Relaxed structures: Sn3SiGe4

Biaxial strain was applied to Sn3SiGe4 in the (001) plane. Positive strain is tensile. Indices refer to the conventional cell of the ordered crystal (Cm). The atoms and the rest of the lattice relaxed, so that the only stress is the imposed one.

Sn3SiGe4 (Cm), relaxed in WC (SIESTA):
{"group": "Cm", "cell": {"a": 15.654, "b": 4.263, "c": 7.353, "beta": 117.31}, "sites": [["Ge", "2a", 0.0271, 0, 0.6877], ["Ge", "2a", 0.2117, 0, 0.858], ["Ge", "2a", 0.4652, 0.5, 0.3069], ["Ge", "2a", 0.47, 0, 0.7955], ["Si", "2a", 0.2917, 0, 0.6396], ["Sn", "2a", 0.0292, 0.5, 0.1997], ["Sn", "2a", 0.2289, 0.5, 0.4169], ["Sn", "2a", 0.2762, 0.5, 0.0957]]}

Sn3SiGe4 (Cm), -1% biaxial strain in the (001) plane, relaxed in PBE (VASP):
{"group": "Cm", "cell": {"a": 15.604, "b": 4.251, "c": 7.426, "beta": 116.78}, "sites": [["Ge", "2a", 0.027, 0, 0.686], ["Ge", "2a", 0.2118, 0, 0.8579], ["Ge", "2a", 0.4655, 0.5, 0.3088], ["Ge", "2a", 0.4696, 0, 0.7955], ["Si", "2a", 0.2915, 0, 0.6402], ["Sn", "2a", 0.0291, 0.5, 0.1976], ["Sn", "2a", 0.2292, 0.5, 0.4178], ["Sn", "2a", 0.2764, 0.5, 0.0963]]}

Sn3SiGe4 (Cm), -1% biaxial strain in the (001) plane, relaxed in PBEsol (our DFT code):
{"group": "Cm", "cell": {"a": 15.374, "b": 4.189, "c": 7.316, "beta": 116.73}, "sites": [["Ge", "2a", 0.0269, 0, 0.6856], ["Ge", "2a", 0.2111, 0, 0.8574], ["Ge", "2a", 0.4651, 0.5, 0.3083], ["Ge", "2a", 0.4705, 0, 0.796], ["Si", "2a", 0.2922, 0, 0.6414], ["Sn", "2a", 0.0292, 0.5, 0.1975], ["Sn", "2a", 0.2292, 0.5, 0.4181], ["Sn", "2a", 0.2758, 0.5, 0.0956]]}

Sn3SiGe4 (Cm), -1% biaxial strain in the (001) plane, relaxed in r2SCAN (our DFT code):
{"group": "Cm", "cell": {"a": 15.442, "b": 4.192, "c": 7.328, "beta": 116.72}, "sites": [["Ge", "2a", 0.0306, 0.5, 0.2051], ["Ge", "2a", 0.0344, 0, 0.6906], ["Ge", "2a", 0.288, 0.5, 0.1412], ["Ge", "2a", 0.4722, 0.5, 0.3128], ["Si", "2a", 0.2086, 0.5, 0.3604], ["Sn", "2a", 0.2232, 0, 0.9032], ["Sn", "2a", 0.2717, 0, 0.5839], ["Sn", "2a", 0.4712, 0, 0.8028]]}

Sn3SiGe4 (Cm), -1% biaxial strain in the (001) plane, relaxed in WC (SIESTA):
{"group": "Cm", "cell": {"a": 15.497, "b": 4.221, "c": 7.374, "beta": 116.78}, "sites": [["Ge", "2a", 0.0272, 0, 0.6864], ["Ge", "2a", 0.2116, 0, 0.858], ["Ge", "2a", 0.4651, 0.5, 0.3081], ["Ge", "2a", 0.4703, 0, 0.7963], ["Si", "2a", 0.2919, 0, 0.6402], ["Sn", "2a", 0.0292, 0.5, 0.1976], ["Sn", "2a", 0.2289, 0.5, 0.4172], ["Sn", "2a", 0.2759, 0.5, 0.0961]]}

Sn3SiGe4 (Cm), -0.5% biaxial strain in the (001) plane, relaxed in PBE (VASP):
{"group": "Cm", "cell": {"a": 15.682, "b": 4.272, "c": 7.413, "beta": 117.01}, "sites": [["Ge", "2a", 0.0306, 0.5, 0.205], ["Ge", "2a", 0.0344, 0, 0.692], ["Ge", "2a", 0.2882, 0.5, 0.1419], ["Ge", "2a", 0.473, 0.5, 0.3133], ["Si", "2a", 0.2085, 0.5, 0.3602], ["Sn", "2a", 0.2235, 0, 0.904], ["Sn", "2a", 0.2708, 0, 0.5823], ["Sn", "2a", 0.4709, 0, 0.8013]]}

Sn3SiGe4 (Cm), -0.5% biaxial strain in the (001) plane, relaxed in PBEsol (our DFT code):
{"group": "Cm", "cell": {"a": 15.452, "b": 4.21, "c": 7.3, "beta": 116.97}, "sites": [["Ge", "2a", 0.0269, 0, 0.6866], ["Ge", "2a", 0.2112, 0, 0.8573], ["Ge", "2a", 0.465, 0.5, 0.3077], ["Ge", "2a", 0.4703, 0, 0.7957], ["Si", "2a", 0.2922, 0, 0.6408], ["Sn", "2a", 0.0292, 0.5, 0.199], ["Sn", "2a", 0.2292, 0.5, 0.4178], ["Sn", "2a", 0.2759, 0.5, 0.095]]}

Sn3SiGe4 (Cm), -0.5% biaxial strain in the (001) plane, relaxed in r2SCAN (our DFT code):
{"group": "Cm", "cell": {"a": 15.52, "b": 4.213, "c": 7.319, "beta": 116.96}, "sites": [["Ge", "2a", 0.0278, 0, 0.6877], ["Ge", "2a", 0.212, 0, 0.8588], ["Ge", "2a", 0.4656, 0.5, 0.3088], ["Ge", "2a", 0.4692, 0, 0.7946], ["Si", "2a", 0.2913, 0, 0.6393], ["Sn", "2a", 0.0288, 0.5, 0.1982], ["Sn", "2a", 0.2283, 0.5, 0.4159], ["Sn", "2a", 0.2769, 0.5, 0.0966]]}

Sn3SiGe4 (Cm), -0.5% biaxial strain in the (001) plane, relaxed in WC (SIESTA):
{"group": "Cm", "cell": {"a": 15.575, "b": 4.242, "c": 7.362, "beta": 117.04}, "sites": [["Ge", "2a", 0.0271, 0, 0.6869], ["Ge", "2a", 0.2115, 0, 0.858], ["Ge", "2a", 0.4651, 0.5, 0.3072], ["Ge", "2a", 0.4703, 0, 0.7959], ["Si", "2a", 0.2919, 0, 0.6401], ["Sn", "2a", 0.0292, 0.5, 0.1987], ["Sn", "2a", 0.2289, 0.5, 0.4173], ["Sn", "2a", 0.2759, 0.5, 0.0958]]}

Sn3SiGe4 (Cm), +0.5% biaxial strain in the (001) plane, relaxed in PBE (VASP):
{"group": "Cm", "cell": {"a": 15.84, "b": 4.315, "c": 7.399, "beta": 117.53}, "sites": [["Ge", "2a", 0.0309, 0.5, 0.2059], ["Ge", "2a", 0.0342, 0, 0.693], ["Ge", "2a", 0.2879, 0.5, 0.1417], ["Ge", "2a", 0.4731, 0.5, 0.3122], ["Si", "2a", 0.2088, 0.5, 0.3607], ["Sn", "2a", 0.2232, 0, 0.9041], ["Sn", "2a", 0.2709, 0, 0.5827], ["Sn", "2a", 0.4709, 0, 0.7997]]}

Sn3SiGe4 (Cm), +0.5% biaxial strain in the (001) plane, relaxed in PBEsol (our DFT code):
{"group": "Cm", "cell": {"a": 15.607, "b": 4.253, "c": 7.278, "beta": 117.5}, "sites": [["Ge", "2a", 0.027, 0, 0.6882], ["Ge", "2a", 0.2113, 0, 0.8574], ["Ge", "2a", 0.4652, 0.5, 0.3066], ["Ge", "2a", 0.4699, 0, 0.7943], ["Si", "2a", 0.292, 0, 0.6404], ["Sn", "2a", 0.0292, 0.5, 0.2006], ["Sn", "2a", 0.2291, 0.5, 0.4175], ["Sn", "2a", 0.2763, 0.5, 0.0949]]}

Sn3SiGe4 (Cm), +0.5% biaxial strain in the (001) plane, relaxed in r2SCAN (our DFT code):
{"group": "Cm", "cell": {"a": 15.676, "b": 4.255, "c": 7.299, "beta": 117.44}, "sites": [["Ge", "2a", 0.0279, 0, 0.6891], ["Ge", "2a", 0.2122, 0, 0.8589], ["Ge", "2a", 0.4656, 0.5, 0.3077], ["Ge", "2a", 0.4689, 0, 0.7938], ["Si", "2a", 0.2911, 0, 0.6385], ["Sn", "2a", 0.0289, 0.5, 0.2003], ["Sn", "2a", 0.2282, 0.5, 0.4156], ["Sn", "2a", 0.2772, 0.5, 0.0961]]}

Sn3SiGe4 (Cm), +0.5% biaxial strain in the (001) plane, relaxed in WC (SIESTA):
{"group": "Cm", "cell": {"a": 15.732, "b": 4.285, "c": 7.345, "beta": 117.58}, "sites": [["Ge", "2a", 0.0271, 0, 0.6881], ["Ge", "2a", 0.2118, 0, 0.8581], ["Ge", "2a", 0.4653, 0.5, 0.3063], ["Ge", "2a", 0.4698, 0, 0.795], ["Si", "2a", 0.2916, 0, 0.6394], ["Sn", "2a", 0.0292, 0.5, 0.2006], ["Sn", "2a", 0.2289, 0.5, 0.4168], ["Sn", "2a", 0.2763, 0.5, 0.0957]]}

Sn3SiGe4 (Cm), +1% biaxial strain in the (001) plane, relaxed in PBE (VASP):
{"group": "Cm", "cell": {"a": 15.89, "b": 4.337, "c": 7.389, "beta": 117.58}, "sites": [["Ge", "2a", 0.027, 0, 0.3656], ["Ge", "2a", 0.2122, 0, 0.5658], ["Ge", "2a", 0.4658, 0.5, 0.6252], ["Ge", "2a", 0.4689, 0, 0.1444], ["Si", "2a", 0.2911, 0, 0.9431], ["Sn", "2a", 0.029, 0.5, 0.8572], ["Sn", "2a", 0.2289, 0.5, 0.0406], ["Sn", "2a", 0.277, 0.5, 0.458]]}

Sn3SiGe4 (Cm), +1% biaxial strain in the (001) plane, relaxed in PBEsol (our DFT code):
{"group": "Cm", "cell": {"a": 15.65, "b": 4.274, "c": 7.27, "beta": 117.52}, "sites": [["Ge", "2a", 0.0271, 0, 0.3654], ["Ge", "2a", 0.2114, 0, 0.5653], ["Ge", "2a", 0.4653, 0.5, 0.6246], ["Ge", "2a", 0.4697, 0, 0.1458], ["Si", "2a", 0.2919, 0, 0.9436], ["Sn", "2a", 0.0291, 0.5, 0.857], ["Sn", "2a", 0.229, 0.5, 0.0405], ["Sn", "2a", 0.2764, 0.5, 0.4579]]}

Sn3SiGe4 (Cm), +1% biaxial strain in the (001) plane, relaxed in r2SCAN (our DFT code):
{"group": "Cm", "cell": {"a": 15.726, "b": 4.276, "c": 7.293, "beta": 117.51}, "sites": [["Ge", "2a", 0.0279, 0, 0.3663], ["Ge", "2a", 0.2123, 0, 0.5656], ["Ge", "2a", 0.4656, 0.5, 0.6243], ["Ge", "2a", 0.4688, 0, 0.1443], ["Si", "2a", 0.291, 0, 0.9437], ["Sn", "2a", 0.0289, 0.5, 0.8567], ["Sn", "2a", 0.2282, 0.5, 0.0408], ["Sn", "2a", 0.2773, 0.5, 0.4584]]}

Sn3SiGe4 (Cm), +1% biaxial strain in the (001) plane, relaxed in WC (SIESTA):
{"group": "Cm", "cell": {"a": 15.764, "b": 4.306, "c": 7.332, "beta": 117.52}, "sites": [["Ge", "2a", 0.0272, 0, 0.3654], ["Ge", "2a", 0.2118, 0, 0.5653], ["Ge", "2a", 0.4654, 0.5, 0.6252], ["Ge", "2a", 0.4697, 0, 0.1452], ["Si", "2a", 0.2916, 0, 0.9438], ["Sn", "2a", 0.0292, 0.5, 0.8572], ["Sn", "2a", 0.2288, 0.5, 0.0407], ["Sn", "2a", 0.2764, 0.5, 0.4572]]}

Sn3SiGe4 (Cm), +1% biaxial strain in the (001) plane, other dimensions held, relaxed in PBE (VASP):
{"group": "Cm", "cell": {"a": 15.919, "b": 4.337, "c": 7.422, "beta": 117.5}, "sites": [["Ge", "2a", 0.0312, 0.5, 0.2063], ["Ge", "2a", 0.0341, 0, 0.6932], ["Ge", "2a", 0.2877, 0.5, 0.1411], ["Ge", "2a", 0.473, 0.5, 0.3123], ["Si", "2a", 0.209, 0.5, 0.361], ["Sn", "2a", 0.2229, 0, 0.9037], ["Sn", "2a", 0.2711, 0, 0.5827], ["Sn", "2a", 0.471, 0, 0.7997]]}

Sn3SiGe4 (Cm), +1% biaxial strain in the (001) plane, other dimensions held, relaxed in PBEsol (our DFT code):
{"group": "Cm", "cell": {"a": 15.685, "b": 4.274, "c": 7.305, "beta": 117.47}, "sites": [["Ge", "2a", 0.0271, 0, 0.6884], ["Ge", "2a", 0.2116, 0, 0.858], ["Ge", "2a", 0.4655, 0.5, 0.3068], ["Ge", "2a", 0.4696, 0, 0.794], ["Si", "2a", 0.2917, 0, 0.6398], ["Sn", "2a", 0.0291, 0.5, 0.2005], ["Sn", "2a", 0.2289, 0.5, 0.4171], ["Sn", "2a", 0.2767, 0.5, 0.0953]]}

Sn3SiGe4 (Cm), +1% biaxial strain in the (001) plane, other dimensions held, relaxed in r2SCAN (our DFT code):
{"group": "Cm", "cell": {"a": 15.754, "b": 4.276, "c": 7.325, "beta": 117.45}, "sites": [["Ge", "2a", 0.0279, 0, 0.6891], ["Ge", "2a", 0.2124, 0, 0.8594], ["Ge", "2a", 0.4657, 0.5, 0.3076], ["Ge", "2a", 0.4687, 0, 0.7936], ["Si", "2a", 0.2909, 0, 0.6381], ["Sn", "2a", 0.0288, 0.5, 0.2005], ["Sn", "2a", 0.2281, 0.5, 0.4153], ["Sn", "2a", 0.2774, 0.5, 0.0964]]}

Sn3SiGe4 (Cm), +1% biaxial strain in the (001) plane, other dimensions held, relaxed in WC (SIESTA):
{"group": "Cm", "cell": {"a": 15.81, "b": 4.306, "c": 7.369, "beta": 117.54}, "sites": [["Ge", "2a", 0.0272, 0, 0.6881], ["Ge", "2a", 0.212, 0, 0.8588], ["Ge", "2a", 0.4655, 0.5, 0.3059], ["Ge", "2a", 0.4695, 0, 0.7945], ["Si", "2a", 0.2914, 0, 0.6392], ["Sn", "2a", 0.0292, 0.5, 0.2004], ["Sn", "2a", 0.2287, 0.5, 0.4168], ["Sn", "2a", 0.2766, 0.5, 0.0962]]}
